Relaxed structures: GeBiSbSe4

In a sheet of GeBiSbSe4, one Se atom in 16 (next to 3 Bi and 3 Sb) was replaced by P or As. All runs used one cell of 28 atoms, in which the atoms and the in-plane lattice relaxed.

P substituting for Se (next to 3 Bi and 3 Sb) in a sheet of GeBiSbSe4, 1 in 16, spin-polarized, relaxed in PBEsol (GPAW):
28
Lattice="7.9309 0 0 -3.9654 6.8683 0 0 0 23.4834" pbc="T T F"
Se 0 0.023 6.575
Se -1.963 3.423 6.575
Se 1.963 3.423 6.575
Se 3.965 0 6.658
Sb 3.965 4.579 8.071
Sb 1.933 1.173 8.178
Sb 5.998 1.173 8.178
Sb 0 4.522 8.178
P 0 2.289 9.992
Se 3.965 2.285 9.979
Se -1.979 5.726 9.979
Se 1.979 5.726 9.979
Bi 0 0.057 11.834
Bi -1.933 3.406 11.834
Bi 1.933 3.406 11.834
Bi 3.965 0 11.994
Se 1.967 1.154 13.62
Se 5.964 1.154 13.62
Se 0 4.56 13.62
Se 3.965 4.579 13.602
Ge 0 2.289 15.623
Ge 3.965 2.317 15.597
Ge -2.006 5.71 15.597
Ge 2.006 5.71 15.597
Se 3.965 0 16.828
Se 1.987 3.437 16.879
Se 5.944 3.437 16.879
Se 3.965 6.863 16.879

As substituting for Se (next to 3 Bi and 3 Sb) in a sheet of GeBiSbSe4, 1 in 16, spin-polarized, relaxed in PBEsol (GPAW):
28
Lattice="7.9458 0 0 -3.9729 6.8813 0 0 0 23.4834" pbc="T T F"
Se 0 0.015 6.564
Se 3.973 0 6.592
Se -1.974 3.433 6.564
Se 1.974 3.433 6.564
Sb 1.959 1.163 8.139
Sb 5.987 1.163 8.139
Sb 0 4.556 8.139
Sb 3.973 4.588 8.076
As 0 2.294 9.999
Se 3.973 2.29 9.97
Se -1.983 5.736 9.97
Se 1.983 5.736 9.97
Bi 0 0.028 11.872
Bi -1.963 3.427 11.872
Bi 1.963 3.427 11.872
Bi 3.973 0 11.971
Se 1.978 1.152 13.62
Se 5.968 1.152 13.62
Se 0 4.578 13.62
Se 3.973 4.588 13.672
Ge 0 2.294 15.621
Ge 3.973 2.32 15.613
Ge -2.009 5.721 15.613
Ge 2.009 5.721 15.613
Se 3.973 0 16.838
Se -1.988 3.441 16.884
Se 1.988 3.441 16.884
Se -3.973 6.88 16.884
